Monoclinic Ta2As3 from first principles

This crystal was derived from W2As3 (C2/m) by replacing W by Ta.

Method
We optimised the atoms and lattice with plane-wave PBEsol in VASP, keeping the symmetry. For comparison we relaxed it with the machine-learned potential SevenNet-l3i5 and rSCAN (VASP).

Computing times, on virtual CPUs of a shared Intel Xeon server
Method | k-points | One run
PBEsol (VASP) | 10×10×10 | 2.4 min on 6 CPUs
rSCAN (VASP) | 10×10×10 | 3.1 min on 16 CPUs
SevenNet-l3i5 | n/a | under 1 s on 1 CPU
One run is the wall time to compute the 10-atom cell from scratch, at fixed geometry with those k-points, plus any analysis of its bands, orbitals and charges, which differs between methods.

The density of states is a broadened average over interpolated bands, and can be 20% or more from the value at the Fermi level itself. A review of the runs doubts the density of states, as the average over energy may be far from the value at the Fermi level itself, and can even change the other way.

Structure
data_Ta2As3
_symmetry_space_group_name_H-M 'C2/m'
_symmetry_Int_Tables_number 12
_cell_length_a 13.648
_cell_length_b 3.311
_cell_length_c 9.929
_cell_angle_alpha 90
_cell_angle_beta 124.39
_cell_angle_gamma 90
loop_
_atom_site_label
_atom_site_fract_x
_atom_site_fract_y
_atom_site_fract_z
As1 0.1017 0 0.6288
As2 0.587 0 0.3091
As3 0.1292 0 0.0483
Ta1 0.3526 0 0.1377
Ta2 0.2526 0 0.3725

Stability
At 0 K, SevenNet-l3i5 finds no imaginary vibration in a supercell of 40 atoms.

Properties
Property | PBEsol | SevenNet-l3i5 | rSCAN
Formation energy (eV/atom) | −0.388 | −0.452 | n/a
Volume per atom (Å³) | 18.51 | 19.10 | 19.20
Bulk modulus (GPa) | n/a | 103 | n/a
Density of states at E_F (states/eV per atom) | 0.41 | n/a | 0.50

It has no band gap in PBEsol, and the states at the Fermi level are mainly Ta d.